Relaxed structures: MgGeAs2

In MgGeAs2, one Ge atom in 8 was replaced by P or Ta. All runs used one cell of 32 atoms, in which the atoms and the lattice relaxed.

MgGeAs2 (I-42d), relaxed in r2SCAN+rVV10:
{"group": "I-42d", "cell": {"a": 5.953, "c": 11.025}, "sites": [["As", "8d", 0.2248, 0.25, 0.625], ["Ge", "4b", 0, 0, 0.5], ["Mg", "4a", 0, 0, 0]]}

P substituting for Ge in MgGeAs2 (I-42d), 1 in 8, relaxed in r2SCAN:
{"group": "I-4", "cell": {"a": 8.434, "c": 22.176}, "sites": [["As", "8g", 0.011, 0.2372, 0.0625], ["As", "8g", 0.0126, 0.7368, 0.3126], ["As", "8g", 0.0126, 0.2376, 0.5627], ["As", "8g", 0.0142, 0.7366, 0.811], ["Ge", "2a", 0, 0, 0], ["Ge", "2b", 0, 0, 0.5], ["Ge", "2c", 0, 0.5, 0.25], ["Ge", "8g", 0.2492, 0.2501, 0.125], ["Mg", "4e", 0, 0, 0.2511], ["Mg", "4f", 0, 0.5, 0], ["Mg", "8g", 0.2489, 0.2508, 0.8742], ["P", "2d", 0, 0.5, 0.75]]}

P substituting for Ge in MgGeAs2 (I-42d), 1 in 8, relaxed in PBEsol:
{"group": "I-4", "cell": {"a": 8.455, "c": 21.987}, "sites": [["As", "8g", 0.0112, 0.2363, 0.0632], ["As", "8g", 0.0122, 0.2383, 0.5625], ["As", "8g", 0.0127, 0.7369, 0.3126], ["As", "8g", 0.0142, 0.7352, 0.8103], ["Ge", "2a", 0, 0, 0], ["Ge", "2b", 0, 0, 0.5], ["Ge", "2c", 0, 0.5, 0.25], ["Ge", "8g", 0.2496, 0.7497, 0.8748], ["Mg", "4e", 0, 0, 0.2512], ["Mg", "4f", 0, 0.5, 0.001], ["Mg", "8g", 0.2485, 0.2513, 0.8738], ["P", "2d", 0, 0.5, 0.75]]}

P substituting for Ge in MgGeAs2 (I-42d), 1 in 8, relaxed in r2SCAN+rVV10:
{"group": "I-4", "cell": {"a": 8.418, "c": 22.037}, "sites": [["As", "8g", 0.011, 0.2372, 0.0626], ["As", "8g", 0.0125, 0.2377, 0.5627], ["As", "8g", 0.0126, 0.7368, 0.3127], ["As", "8g", 0.0142, 0.7368, 0.8109], ["Ge", "2a", 0, 0, 0], ["Ge", "2b", 0, 0, 0.5], ["Ge", "2c", 0, 0.5, 0.25], ["Ge", "8g", 0.2493, 0.2499, 0.1251], ["Mg", "4e", 0, 0, 0.2512], ["Mg", "4f", 0, 0.5, 0.0001], ["Mg", "8g", 0.2487, 0.2508, 0.8742], ["P", "2d", 0, 0.5, 0.75]]}

Ta substituting for Ge in MgGeAs2 (I-42d), 1 in 8, spin-polarized, relaxed in r2SCAN:
{"group": "I-4", "cell": {"a": 8.422, "c": 22.455}, "sites": [["As", "8g", 0.0064, 0.242, 0.06], ["As", "8g", 0.0089, 0.737, 0.3122], ["As", "8g", 0.0136, 0.2342, 0.5638], ["As", "8g", 0.0233, 0.7389, 0.814], ["Ge", "2a", 0, 0, 0], ["Ge", "2b", 0, 0, 0.5], ["Ge", "2c", 0, 0.5, 0.25], ["Ge", "8g", 0.2415, 0.7426, 0.3774], ["Mg", "4e", 0, 0, 0.2495], ["Mg", "4f", 0, 0.5, 0.504], ["Mg", "8g", 0.2461, 0.2495, 0.8739], ["Ta", "2d", 0, 0.5, 0.75]]}

Ta substituting for Ge in MgGeAs2 (I-42d), 1 in 8, spin-polarized, relaxed in PBEsol:
{"group": "I-4", "cell": {"a": 8.431, "c": 22.311}, "sites": [["As", "8g", 0.0029, 0.2421, 0.0601], ["As", "8g", 0.0079, 0.7367, 0.3123], ["As", "8g", 0.0138, 0.2339, 0.5641], ["As", "8g", 0.0276, 0.7384, 0.8129], ["Ge", "2a", 0, 0, 0], ["Ge", "2b", 0, 0, 0.5], ["Ge", "2c", 0, 0.5, 0.25], ["Ge", "8g", 0.2396, 0.7408, 0.378], ["Mg", "4e", 0, 0, 0.2501], ["Mg", "4f", 0, 0.5, 0.5044], ["Mg", "8g", 0.2429, 0.2516, 0.8724], ["Ta", "2d", 0, 0.5, 0.75]]}

Ta substituting for Ge in MgGeAs2 (I-42d), 1 in 8, spin-polarized, relaxed in r2SCAN+rVV10:
{"group": "I-4", "cell": {"a": 8.401, "c": 22.341}, "sites": [["As", "8g", 0.0058, 0.2423, 0.0598], ["As", "8g", 0.0086, 0.737, 0.3122], ["As", "8g", 0.0135, 0.234, 0.5639], ["As", "8g", 0.024, 0.7392, 0.814], ["Ge", "2a", 0, 0, 0], ["Ge", "2b", 0, 0, 0.5], ["Ge", "2c", 0, 0.5, 0.25], ["Ge", "8g", 0.2409, 0.7422, 0.3776], ["Mg", "4e", 0, 0, 0.2496], ["Mg", "4f", 0, 0.5, 0.5044], ["Mg", "8g", 0.2456, 0.2497, 0.8737], ["Ta", "2d", 0, 0.5, 0.75]]}
